Relaxed structures: BSe

One point defect at a time was put into a sheet of BSe: B vacancy; Se vacancy; B-on-Se antisite. The perfect cell has 36 atoms. Its lattice was held, and the atoms relaxed.

A sheet of BSe, relaxed in r2SCAN (VASP):
36
Lattice="9.7838 0 0 -4.8919 8.473 0 0 0 16.5481" pbc="T T F"
Se 1.631 0.941 6.512
Se 4.892 0.941 6.512
Se 8.153 0.941 6.512
Se 0 3.766 6.512
Se 3.261 3.766 6.512
Se 6.523 3.766 6.512
Se -1.631 6.59 6.512
Se 1.631 6.59 6.512
Se 4.892 6.59 6.512
B 0 0 7.433
B 3.261 0 7.433
B 6.523 0 7.433
B -1.631 2.824 7.433
B 1.631 2.824 7.433
B 4.892 2.824 7.433
B -3.261 5.649 7.433
B 0 5.649 7.433
B 3.261 5.649 7.433
B 0 0 9.115
B 3.261 0 9.115
B 6.523 0 9.115
B -1.631 2.824 9.115
B 1.631 2.824 9.115
B 4.892 2.824 9.115
B -3.261 5.649 9.115
B 0 5.649 9.115
B 3.261 5.649 9.115
Se 0 1.883 10.036
Se 3.261 1.883 10.036
Se 6.523 1.883 10.036
Se -1.631 4.707 10.036
Se 1.631 4.707 10.036
Se 4.892 4.707 10.036
Se -3.261 7.532 10.036
Se 0 7.532 10.036
Se 3.261 7.532 10.036

A sheet of BSe, relaxed in PBEsol (GPAW):
36
Lattice="9.7083 0 0 -4.8541 8.4076 0 0 0 16.5481" pbc="T T F"
Se 1.618 0.934 6.508
Se 4.854 0.934 6.508
Se 8.09 0.934 6.508
Se 0 3.737 6.508
Se 3.236 3.737 6.508
Se 6.472 3.737 6.508
Se -1.618 6.539 6.508
Se 1.618 6.539 6.508
Se 4.854 6.539 6.508
B 0 0 7.433
B 3.236 0 7.433
B 6.472 0 7.433
B -1.618 2.803 7.433
B 1.618 2.803 7.433
B 4.854 2.803 7.433
B -3.236 5.605 7.433
B 0 5.605 7.433
B 3.236 5.605 7.433
B 0 0 9.115
B 3.236 0 9.115
B 6.472 0 9.115
B -1.618 2.803 9.115
B 1.618 2.803 9.115
B 4.854 2.803 9.115
B -3.236 5.605 9.115
B 0 5.605 9.115
B 3.236 5.605 9.115
Se 0 1.868 10.04
Se 3.236 1.868 10.04
Se 6.472 1.868 10.04
Se -1.618 4.671 10.04
Se 1.618 4.671 10.04
Se 4.854 4.671 10.04
Se -3.236 7.473 10.04
Se 0 7.473 10.04
Se 3.236 7.473 10.04

A neutral B vacancy in a sheet of BSe, 36-atom cell, spin-polarized, relaxed in r2SCAN (VASP):
35
Lattice="9.7838 0 0 -4.8919 8.473 0 0 0 16.5481" pbc="T T F"
Se 1.79 1.074 6.281
Se 7.994 1.074 6.281
Se 4.892 0.986 6.448
Se 0 3.801 6.396
Se 3.334 3.914 6.453
Se 6.45 3.914 6.453
Se -1.659 6.62 6.495
Se 1.659 6.62 6.495
Se 4.892 6.99 7.113
B 1.684 2.856 7.266
B 8.1 2.856 7.266
B 3.207 0.045 7.355
B 6.577 0.045 7.355
B 4.892 2.872 7.374
B 0 5.656 7.366
B -3.264 5.705 7.512
B 3.265 5.705 7.512
B 1.649 2.766 8.944
B 8.135 2.766 8.944
B 4.892 8.091 9.01
B -1.639 8.468 9.041
B 1.639 8.468 9.041
B 4.892 2.813 9.059
B 0 5.607 9.05
B -3.202 5.569 9.181
B 3.203 5.569 9.181
Se 0 1.667 9.647
Se 0 7.511 9.944
Se 3.248 1.863 9.954
Se 6.536 1.863 9.954
Se -1.566 4.591 10.003
Se 1.566 4.591 10.003
Se 4.892 4.652 10.06
Se -3.219 7.46 10.051
Se 3.219 7.46 10.051

A neutral B vacancy in a sheet of BSe, 36-atom cell, spin-polarized, relaxed in PBEsol (GPAW):
35
Lattice="9.7083 0 0 -4.8541 8.4076 0 0 0 16.5481" pbc="T T F"
Se 1.76 1.058 6.288
Se 7.948 1.058 6.288
Se 4.854 0.973 6.443
Se 0 3.772 6.394
Se 3.309 3.881 6.446
Se 6.399 3.881 6.446
Se -1.646 6.567 6.49
Se 1.646 6.567 6.49
Se 4.854 6.96 7.112
B 1.669 2.839 7.269
B 8.04 2.839 7.269
B 3.183 0.042 7.36
B 6.525 0.042 7.36
B 4.854 2.844 7.374
B 0 5.614 7.367
B -3.24 5.662 7.508
B 3.241 5.662 7.508
B 1.635 2.747 8.945
B 8.074 2.747 8.945
B 0 5.565 9.05
B 4.854 8.036 8.992
B -1.627 8.399 9.043
B 1.628 8.399 9.043
B 4.854 2.789 9.057
B -3.181 5.526 9.177
B 3.181 5.526 9.177
Se 0 1.653 9.652
Se 3.222 1.85 9.959
Se 6.486 1.85 9.959
Se -1.553 4.554 10.008
Se 1.553 4.554 10.008
Se 0 7.451 9.952
Se 4.854 4.617 10.059
Se -3.196 7.405 10.051
Se 3.196 7.405 10.051

A neutral Se vacancy in a sheet of BSe, 36-atom cell, relaxed in r2SCAN (VASP):
35
Lattice="9.7838 0 0 -4.8919 8.473 0 0 0 16.5481" pbc="T T F"
Se 1.632 0.94 6.492
Se 4.892 0.945 6.523
Se 8.151 0.94 6.492
Se 0 3.768 6.492
Se 3.272 3.772 6.52
Se 6.512 3.772 6.52
Se -1.634 6.588 6.523
Se 1.634 6.588 6.523
Se 4.892 6.578 6.52
B 0 0.034 7.416
B 3.257 0.003 7.433
B 6.527 0.003 7.433
B -1.601 2.807 7.416
B 1.601 2.807 7.416
B 0 5.643 7.433
B 4.892 2.825 7.454
B 3.262 5.648 7.454
B 6.522 5.648 7.454
B 3.25 0.007 9.115
B 6.534 0.007 9.115
B 4.892 2.829 9.141
B 1.708 2.869 9.065
B 8.075 2.869 9.065
B 0 5.635 9.115
B 3.266 5.646 9.141
B 6.518 5.646 9.141
B 4.892 8.383 9.065
Se 3.207 1.881 10.04
Se 6.577 1.881 10.04
Se -1.602 4.661 10.04
Se 1.602 4.661 10.04
Se 0 7.532 10.031
Se -3.287 7.58 10.04
Se 3.287 7.58 10.04
Se 4.892 4.707 10.066

A neutral Se vacancy in a sheet of BSe, 36-atom cell, relaxed in PBEsol (GPAW):
35
Lattice="9.7083 0 0 -4.8541 8.4076 0 0 0 16.5481" pbc="T T F"
Se 1.622 0.932 6.481
Se 4.854 0.939 6.518
Se 8.086 0.932 6.481
Se 0 3.741 6.481
Se 3.247 3.743 6.522
Se 6.461 3.743 6.522
Se -1.622 6.537 6.518
Se 1.622 6.537 6.518
Se 4.854 6.527 6.522
B 0 0.033 7.411
B 3.231 0.003 7.432
B 6.477 0.003 7.432
B -1.589 2.786 7.411
B 1.589 2.786 7.411
B 0 5.599 7.432
B 4.854 2.802 7.461
B -3.235 5.605 7.461
B 3.235 5.605 7.461
B 3.227 0.005 9.113
B 6.482 0.005 9.113
B 1.681 2.839 9.062
B 4.854 2.806 9.146
B 8.028 2.839 9.062
B 0 5.594 9.113
B 3.239 5.604 9.146
B 6.47 5.604 9.146
B 4.854 8.335 9.062
Se 3.18 1.863 10.045
Se 6.529 1.863 10.045
Se -1.586 4.624 10.045
Se 1.586 4.624 10.045
Se -3.26 7.525 10.045
Se 0 7.473 10.032
Se 3.26 7.525 10.045
Se 4.854 4.671 10.075

A neutral B-on-Se antisite in a sheet of BSe, 36-atom cell, relaxed in r2SCAN (VASP):
36
Lattice="9.7838 0 0 -4.8919 8.473 0 0 0 16.5481" pbc="T T F"
Se 1.635 0.939 6.491
Se 4.892 0.944 6.524
Se 8.149 0.939 6.491
Se 0 3.771 6.491
Se -1.633 6.589 6.524
Se 1.633 6.589 6.524
Se 3.257 3.763 6.581
Se 6.527 3.763 6.581
Se 4.892 6.595 6.581
B 0 0.04 7.445
B 3.259 0.002 7.439
B 6.525 0.002 7.439
B -1.596 2.805 7.445
B 1.596 2.805 7.445
B 0 5.645 7.439
B 4.892 2.814 7.47
B -3.253 5.654 7.47
B 3.253 5.654 7.47
B 3.256 0.003 9.123
B 6.528 0.003 9.123
B 0 5.642 9.123
B 0 0.166 9.159
B -1.487 2.741 9.159
B 1.487 2.741 9.159
B 4.892 2.813 9.16
B -3.251 5.654 9.16
B 3.251 5.654 9.16
B 0 1.883 9.402
Se 3.217 1.874 10.033
Se 6.567 1.874 10.033
Se -1.6 4.673 10.033
Se 1.6 4.673 10.033
Se 4.892 4.707 10.049
Se 0 7.532 10.039
Se -3.275 7.575 10.033
Se 3.275 7.575 10.033

A neutral B-on-Se antisite in a sheet of BSe, 36-atom cell, relaxed in PBEsol (GPAW):
36
Lattice="9.7083 0 0 -4.8541 8.4076 0 0 0 16.5481" pbc="T T F"
Se 1.622 0.932 6.49
Se 4.854 0.937 6.517
Se 8.087 0.932 6.49
Se 0 3.741 6.49
Se -1.62 6.538 6.517
Se 1.62 6.538 6.517
Se 3.23 3.733 6.579
Se 6.478 3.733 6.579
Se 4.854 6.546 6.579
B 3.234 0.001 7.438
B 6.474 0.001 7.438
B 0 5.603 7.438
B 0 0.042 7.452
B -1.582 2.782 7.452
B 1.582 2.782 7.452
B 4.854 2.791 7.472
B -3.226 5.611 7.472
B 3.226 5.611 7.472
B 3.232 0.002 9.12
B 6.476 0.002 9.12
B 0 5.601 9.12
B 0 0.157 9.163
B -1.482 2.724 9.163
B 1.482 2.724 9.163
B 4.854 2.79 9.158
B -3.225 5.611 9.158
B 3.225 5.611 9.158
B 0 1.868 9.388
Se 3.192 1.86 10.036
Se 6.516 1.86 10.036
Se -1.589 4.637 10.036
Se 1.589 4.637 10.036
Se -3.251 7.516 10.036
Se 0 7.473 10.044
Se 3.251 7.516 10.036
Se 4.854 4.671 10.051
